Computed properties of Pd3Pt3Cu2 (Immm)

Pd3Pt3Cu2 was built from Pt3Ni (P4/mmm) by replacing Ni by Cu, then replacing 50% of the Pt by Pd in an ordered pattern.

Structure relaxed by r2SCAN in our DFT code. Relaxed separately: the hybrid HSE06 (our DFT code), PBEsol (our DFT code) and the machine-learned potential PET-OMat-S.

Computing times, on virtual CPUs of a shared AMD EPYC server
Method | k-points | One run
r2SCAN (our DFT code) | 9×9×9 | 1.7 min on 1 CPU
r2SCAN (VASP) | 9×9×9 | not given
PBEsol (our DFT code) | 9×9×9 | 70 s on 1 CPU
OFR2 (VASP) | 9×9×9 | not given
r2SCAN+SOC (our DFT code) | 9×9×9 | 1.8 min on 6 CPUs
HSE06 (our DFT code) | 7×7×7 | 76 s on 8 CPUs
HISS (our DFT code) | 7×7×7 | 66 s on 8 CPUs
PET-OMat-S | n/a | under 1 s on 1 CPU
One run is the wall time to compute the 8-atom cell from scratch, at fixed geometry with those k-points, plus any analysis of its bands, orbitals and charges, which differs between methods.

HSE06 tends to make a metal's bands too wide and its moments too large, so a GGA is often nearer to measurement. The density of states is a broadened average over interpolated bands, and can be 20% or more from the value at the Fermi level itself.

{"space_group": "Immm (No. 71)", "abc_angstrom": [3.836, 3.93, 15.078], "angles": [90, 90, 90], "sites": [["Cu", "4i", 0, 0, 0.2497], ["Pd", "2c", 0, 0, 0.5], ["Pt", "2a", 0, 0, 0], ["Pd", "4j", 0, 0.5, 0.1344], ["Pt", "4j", 0.5, 0, 0.1311]]}

At 0 K, r2SCAN finds no imaginary vibration at the zone centre. Its r2SCAN energy of mixing from Pt3Cu and Pd3Cu in the P4/mmm structure is −20 meV/atom.

Property | r2SCAN | HSE06 | PBEsol | PET-OMat-S
Formation energy (eV/atom) | −0.089 | −0.116 | −0.071 | −0.087
Volume per atom (Å³) | 14.21 | 14.24 | 13.94 | 14.54
Bulk modulus (GPa) | n/a | 199 | 226 | 187
Density of states within 0.4 eV of E_F (states/eV per atom) | 1.16 | 0.76 | 1.23 | n/a
Shear modulus (GPa) | n/a | 66 | 67 | 57
Debye temperature from elasticity (K) | n/a | 290 | 292 | 271

It has no band gap in r2SCAN, and the states at the Fermi level are mainly Pt d and Pd d. It has none in HSE06 or HISS either.